Computed properties of Si4GeSn3 (R3m)

The starting structure is that of Si (Fd-3m), with 1/8 of the Si replaced by Ge and 3/8 of the Si replaced by Sn in one ordered arrangement.

How was it computed?
VASP relaxed the cell in PBEsol, with PBE PAW potentials (Si, Ge_d, Sn_d), a 500 eV cutoff, Gaussian smearing of 0.1 eV. A copy was also relaxed with the machine-learned potential PET-MAD-S 1.6.

Computing times, on virtual CPUs of a shared server
Method | k-points | One run
PBEsol (VASP) | 10×10×10 | 6.4 min on 2 CPUs
r2SCAN (VASP) | 10×10×10 | 10 min on 4 CPUs
PET-MAD-S 1.6 | n/a | under 1 s on 1 CPU
One run is the wall time to compute the 8-atom cell from scratch, at fixed geometry with those k-points, plus any analysis of its bands, orbitals and charges, which differs between methods.

The density of states is a broadened average over interpolated bands, and can be 20% or more from the value at the Fermi level itself.

What does the calculation predict?
Property | Method and value
Formation energy (eV/atom) | PBEsol gives 0.161, PET-MAD-S 1.6 gives 0.174
Volume per atom (Å³) | PBEsol gives 25.27, PET-MAD-S 1.6 gives 25.59
Bulk modulus (GPa) | PET-MAD-S 1.6 gives 60
Density of states at E_F (states/eV per atom) | PBEsol gives 0.18

It has no band gap in PBEsol.

What is known of its stability?
At 0 K, PET-MAD-S 1.6 finds no imaginary vibration in a supercell of 32 atoms. In PBEsol it is unstable against its elements.

Where are the atoms?
The crystal is trigonal (R3m). Its primitive cell in JSON:
{"lattice_angstrom": [[2.0619, -3.5713, 0.0], [-4.1238, 0.0, 0.0], [2.0619, -1.1904, -13.7253]], "species": ["Si", "Si", "Si", "Si", "Ge", "Sn", "Sn", "Sn"], "fractional": [[0.9457, 0.0543, 0.163], [0.6279, 0.3721, 0.1164], [0.1223, 0.8777, 0.6332], [0.685, 0.315, 0.945], [0.3687, 0.6313, 0.894], [0.1845, 0.8155, 0.4465], [0.8829, 0.1171, 0.3514], [0.4331, 0.5669, 0.7007]]}